Relaxed structures: TiZrN2

One point defect at a time was put into TiZrN2: N vacancy (next to 4 Ti and 2 Zr); Ti vacancy; B interstitial. The perfect cell has 32 atoms. Its lattice was held, and the atoms relaxed.

A neutral N vacancy (next to 4 Ti and 2 Zr) in TiZrN2 (P4/mmm), 32-atom cell, relaxed in PBEsol (VASP):
{"group": "I4/mmm", "cell": {"a": 8.829, "c": 8.792}, "sites": [["N", "2b", 0, 0, 0.5], ["N", "4c", 0, 0.5, 0], ["N", "8h", 0.2494, 0.2494, 0], ["N", "16n", 0, 0.2491, 0.2471], ["Ti", "8i", 0, 0.2678, 0], ["Ti", "8j", 0, 0.2489, 0.5], ["Zr", "4d", 0, 0.5, 0.25], ["Zr", "4e", 0, 0, 0.2552], ["Zr", "8f", 0.25, 0.25, 0.25]]}

A neutral Ti vacancy in TiZrN2 (P4/mmm), 32-atom cell, relaxed in PBEsol (VASP):
{"group": "I4/mmm", "cell": {"a": 8.829, "c": 8.792}, "sites": [["N", "4d", 0, 0.5, 0.25], ["N", "4e", 0, 0, 0.2637], ["N", "8f", 0.25, 0.25, 0.25], ["N", "8i", 0, 0.2637, 0], ["N", "8j", 0, 0.2492, 0.5], ["Ti", "2b", 0, 0, 0.5], ["Ti", "4c", 0, 0.5, 0], ["Ti", "8h", 0.2496, 0.2496, 0], ["Zr", "16n", 0, 0.2479, 0.2461]]}

A neutral B interstitial in TiZrN2 (P4/mmm), 32-atom cell, relaxed in PBEsol (VASP):
33
Lattice="6.2427 0 4.3961 0 6.2427 4.3961 -6.2427 0 4.3961" pbc="T T T"
N -1.533 1.501 2.184
B 0.354 4.682 3.741
N 0.045 0.036 4.343
N 0.036 3.348 4.346
N 0.036 6.016 4.346
N 3.097 0.014 4.446
N -2.982 0.059 4.443
Ti -1.58 1.533 4.39
Ti 1.619 1.47 4.407
N -3.146 3.108 4.446
Zr -0.022 0.067 6.478
N -4.665 1.56 6.605
N -1.533 1.62 6.58
N 1.578 1.561 6.605
Zr -3.126 3.135 6.632
Zr 0.031 3.127 6.587
N -1.533 4.682 6.585
N 1.636 4.682 6.635
Zr -3.126 6.229 6.632
Zr 0.031 6.237 6.587
Zr -3.057 0.056 6.664
Zr 3.186 3.066 6.664
N -4.785 4.682 7.046
N 0.045 3.086 8.739
Ti 1.573 4.682 8.71
Ti -1.58 1.589 8.786
Ti 1.619 1.651 8.803
N -2.982 3.062 8.839
Ti -1.395 4.682 8.774
Ti 4.432 4.682 8.858
Ti -4.106 4.682 9.048
Zr -0.022 3.055 10.874
N -1.557 4.682 10.986
